Relaxed structures: Sc2GaAlO6

Hydrostatic pressure was applied to Sc2GaAlO6. The atoms and the lattice relaxed at each pressure.

Sc2GaAlO6 (R3), at 2.5 GPa, relaxed in PBEsol (VASP):
{"group": "R3", "cell": {"a": 5.107, "c": 13.374}, "sites": [["Al", "3a", 0, 0, 0.6492], ["Ga", "3a", 0, 0, 0.1454], ["O", "9b", 0.0101, 0.3839, 0.9148], ["O", "9b", 0.0261, 0.6352, 0.4118], ["Sc", "3a", 0, 0, 0.3612], ["Sc", "3a", 0, 0, 0.8642]]}

Sc2GaAlO6 (R3), at 5 GPa, relaxed in PBEsol (VASP):
{"group": "R3", "cell": {"a": 5.092, "c": 13.283}, "sites": [["Al", "3a", 0, 0, 0.3508], ["Ga", "3a", 0, 0, 0.8544], ["O", "9b", 0.0513, 0.3433, 0.4188], ["O", "9b", 0.0582, 0.6989, 0.9217], ["Sc", "3a", 0, 0, 0.1351], ["Sc", "3a", 0, 0, 0.638]]}

Sc2GaAlO6 (R3), at 7.5 GPa, relaxed in PBEsol (VASP):
{"group": "R3", "cell": {"a": 5.078, "c": 13.195}, "sites": [["Al", "3a", 0, 0, 0.3508], ["Ga", "3a", 0, 0, 0.8543], ["O", "9b", 0.0521, 0.3432, 0.4191], ["O", "9b", 0.0589, 0.6997, 0.922], ["Sc", "3a", 0, 0, 0.1344], ["Sc", "3a", 0, 0, 0.6372]]}

Sc2GaAlO6 (R3), at 10 GPa, relaxed in PBEsol (VASP):
{"group": "R3", "cell": {"a": 5.065, "c": 13.109}, "sites": [["Al", "3a", 0, 0, 0.6492], ["Ga", "3a", 0, 0, 0.1457], ["O", "9b", 0.0097, 0.3861, 0.9139], ["O", "9b", 0.0257, 0.6329, 0.4111], ["Sc", "3a", 0, 0, 0.3636], ["Sc", "3a", 0, 0, 0.8664]]}
